Relaxed structures: ScGa3N4

In ScGa3N4, every Sc atom was replaced by Al, Ti, Y or In. Each began in the structure of ScGa3N4, and the atoms and the lattice relaxed within its symmetry.

AlGa3N4 (Pm-3m), relaxed in PBE (VASP):
{"group": "Pm-3m", "cell": {"a": 4.227}, "sites": [["Al", "1b", 0.5, 0.5, 0.5], ["Ga", "3d", 0, 0, 0.5], ["N", "1a", 0, 0, 0], ["N", "3c", 0, 0.5, 0.5]]}

YGa3N4 (Pm-3m), unstable to distortion according to a learned potential, relaxed in PBE (VASP):
{"group": "Pm-3m", "cell": {"a": 4.512}, "sites": [["Ga", "3d", 0, 0, 0.5], ["N", "1a", 0, 0, 0], ["N", "3c", 0, 0.5, 0.5], ["Y", "1b", 0.5, 0.5, 0.5]]}

InGa3N4 (Pm-3m), unstable to distortion according to a learned potential, relaxed in PBE (VASP):
{"group": "Pm-3m", "cell": {"a": 4.414}, "sites": [["Ga", "3d", 0, 0, 0.5], ["In", "1b", 0.5, 0.5, 0.5], ["N", "1a", 0, 0, 0], ["N", "3c", 0, 0.5, 0.5]]}

YGa3N4 (Pm-3m), held on the lattice of ScGa3N4, relaxed in PBE (VASP):
{"group": "Pm-3m", "cell": {"a": 4.358}, "sites": [["Ga", "3d", 0, 0, 0.5], ["N", "1a", 0, 0, 0], ["N", "3c", 0, 0.5, 0.5], ["Y", "1b", 0.5, 0.5, 0.5]]}
